LuSc5N6 (P-3m1)

This crystal was built from YSc5N6 (P-3m1; itself made from ScN by substitution) by replacing Y by Lu.

How was it computed?
The geometry is from r2SCAN (our DFT code, 500 eV cutoff) under symmetry constraints. Values from the hybrid HSE06 (our DFT code), PBEsol (our DFT code) and the hybrid HSE12s+SOC (our DFT code) follow a separate relaxation.

Computing times, on virtual CPUs of a shared AMD EPYC server
Method | k-points | One run
r2SCAN (our DFT code) | 12×12×2 | 39 s on 1 CPU
r2SCAN (VASP) | 12×12×2 | not given
PBEsol (our DFT code) | 12×12×2 | 23 s on 1 CPU
r2SCAN+SOC (our DFT code) | 12×12×2 | 41 s on 2 CPUs
HSE06 (our DFT code) | 11×11×2 | 29 s on 6 CPUs
HSE12s+SOC (our DFT code) | 11×11×2 | 84 s on 16 CPUs
One run is the wall time to compute the 12-atom cell from scratch, at fixed geometry with those k-points, plus any analysis of its bands, orbitals and charges, which differs between methods.

HSE12s is a refit of the screened hybrid HSE06, with more exact exchange of half the range. The density of states is a broadened average over interpolated bands, and can be 20% or more from the value at the Fermi level itself.

Where are the atoms?
The crystal is trigonal (P-3m1). Its primitive cell in extended XYZ format, in Å:
12
Lattice="3.2103 0 0 -1.6051 2.7802 0 0 0 15.7199" pbc="T T T"
N 0 0 3.979
N 1.605 0.927 1.389
N 0 1.853 14.331
N 0 0 11.741
N 1.605 0.927 9.154
N 0 1.853 6.566
Sc 1.605 0.927 5.273
Sc 0 1.853 2.687
Sc 1.605 0.927 13.033
Sc 0 1.853 10.447
Sc 0 0 7.86
Lu 0 0 0

What does the calculation predict?
Property | Method and value
Band gap (eV) | r2SCAN gives 0.27, HSE06 gives 0.86, PBEsol gives 0.00, HSE12s+SOC gives 1.01
Formation energy (eV/atom) | r2SCAN gives −2.166, HSE06 gives −2.048, PBEsol gives −2.038
Volume per atom (Å³) | r2SCAN gives 11.69, HSE06 gives 11.66, PBEsol gives 11.44, HSE12s+SOC gives 11.61
Bulk modulus (GPa) | PBEsol gives 207
Density of states within 0.4 eV of E_F (states/eV per atom) | PBEsol gives 0.05
Shear modulus (GPa) | PBEsol gives 162
Debye temperature from elasticity (K) | PBEsol gives 767
Highest phonon at Γ (cm⁻¹) | PBEsol gives 637

What is known of its stability?
At 0 K, PBEsol finds no imaginary vibration in a supercell of 600 atoms.